Relaxed structures: NaZnSb

Biaxial strain was applied to NaZnSb in the (001) plane. Positive strain is tensile. The atoms and the rest of the lattice relaxed, so that the only stress is the imposed one.

NaZnSb (P4/nmm), -2% biaxial strain in the (001) plane, relaxed in PBEsol:
{"group": "P4/nmm", "origin": 2, "cell": {"a": 4.306, "c": 7.509}, "sites": [["Na", "2c", 0.25, 0.25, 0.3462], ["Sb", "2c", 0.25, 0.25, 0.777], ["Zn", "2a", 0.25, 0.75, 0]]}

NaZnSb (P4/nmm), -1% biaxial strain in the (001) plane, relaxed in PBEsol (doubtful):
{"group": "P4/nmm", "origin": 2, "cell": {"a": 4.35, "c": 7.456}, "sites": [["Na", "2c", 0.25, 0.25, 0.3445], ["Sb", "2c", 0.25, 0.25, 0.7772], ["Zn", "2a", 0.25, 0.75, 0]]}

NaZnSb (P4/nmm), +1% biaxial strain in the (001) plane, relaxed in PBEsol:
{"group": "P4/nmm", "origin": 2, "cell": {"a": 4.438, "c": 7.345}, "sites": [["Na", "2c", 0.25, 0.25, 0.3411], ["Sb", "2c", 0.25, 0.25, 0.778], ["Zn", "2a", 0.25, 0.75, 0]]}

NaZnSb (P4/nmm), +2% biaxial strain in the (001) plane, relaxed in PBEsol:
{"group": "P4/nmm", "origin": 2, "cell": {"a": 4.482, "c": 7.287}, "sites": [["Na", "2c", 0.25, 0.25, 0.3393], ["Sb", "2c", 0.25, 0.25, 0.7786], ["Zn", "2a", 0.25, 0.75, 0]]}

NaZnSb (P4/nmm), +2% biaxial strain in the (001) plane, other dimensions held, relaxed in PBEsol:
{"group": "P4/nmm", "origin": 2, "cell": {"a": 4.482, "c": 7.401}, "sites": [["Na", "2c", 0.25, 0.25, 0.3409], ["Sb", "2c", 0.25, 0.25, 0.7808], ["Zn", "2a", 0.25, 0.75, 0]]}
